Crystal record: Ta2W3Ti2 (R-3m)

This crystal was derived from Ta2W3Mo2 (R-3m) by replacing Mo by Ti.

r2SCAN: meta-GGA DFT (our DFT code), gave the structure
HSEsol+SOC: hybrid DFT (our DFT code), relaxed for itself
PBEsol: plane-wave DFT (our DFT code), relaxed for itself
PET-OMat-S: machine-learned potential, relaxed for itself

Computing times, on virtual CPUs of a shared AMD EPYC server
Method | k-points | One run
r2SCAN (our DFT code) | 11×11×11 | 1.8 min on 1 CPU
PBEsol (our DFT code) | 11×11×11 | 65 s on 1 CPU
SCAN+rVV10 (VASP) | 11×11×11 | not given
SCAN (VASP) | 11×11×11 | not given
HSEsol+SOC (our DFT code) | 9×9×9 | 5.2 min on 16 CPUs
PET-OMat-S | n/a | under 1 s on 1 CPU
PBEsol+DMFT (w2dynamics) | 10×10×10 | not given
One run is the wall time to compute the 7-atom cell from scratch, at fixed geometry with those k-points, plus any analysis of its bands, orbitals and charges, which differs between methods. DMFT's k-points and times are for primitive cells, which can have fewer atoms, and one run covers its bands and all the iterations of its loop.

HSEsol+SOC tends to make a metal's bands too wide and its moments too large, so a GGA is often nearer to measurement. HSEsol is HSE06's screened hybrid on PBEsol in place of PBE. The density of states is a broadened average over interpolated bands, and can be 20% or more from the value at the Fermi level itself.

Property | r2SCAN | HSEsol+SOC | PBEsol | PET-OMat-S
Formation energy (eV/atom) | 0.013 | n/a | −0.008 | 0.005
Volume per atom (Å³) | 16.51 | 16.15 | 16.16 | 16.77
Bulk modulus (GPa) | 214 | n/a | 220 | 190
Density of states at E_F (states/eV per atom) | 1.12 | 0.90 | 1.19 | n/a
Shear modulus (GPa) | 68 | n/a | 70 | 34
Debye temperature from elasticity (K) | 284 | n/a | 288 | 202
Highest phonon at Γ (cm⁻¹) | n/a | n/a | 247 | 227

It has no band gap in r2SCAN, and the states at the Fermi level are mainly Ti d, Ta d and W d. It has none in HSEsol+SOC either. The force field EAM disagrees on the shear modulus, giving 89 GPa. Dynamical mean-field theory (PBEsol+DMFT in w2dynamics; U = 3.7 eV and J = 0.57 eV on Ti d) describes the paramagnet at 600 K. Such results depend on U and J. The paramagnet is a Fermi liquid. It has a mass enhancement of 1.1 and no large unscreened d moment.

At 0 K, PBEsol finds no imaginary vibration at the zone centre.

{"space_group": "R-3m (No. 166, hexagonal axes)", "abc_angstrom": [4.563, 4.563, 19.23], "angles": [90, 90, 120], "sites": [["Ti", "6c", 0, 0, 0.2872], ["Ta", "6c", 0, 0, 0.4293], ["W", "3a", 0, 0, 0], ["W", "6c", 0, 0, 0.141]]}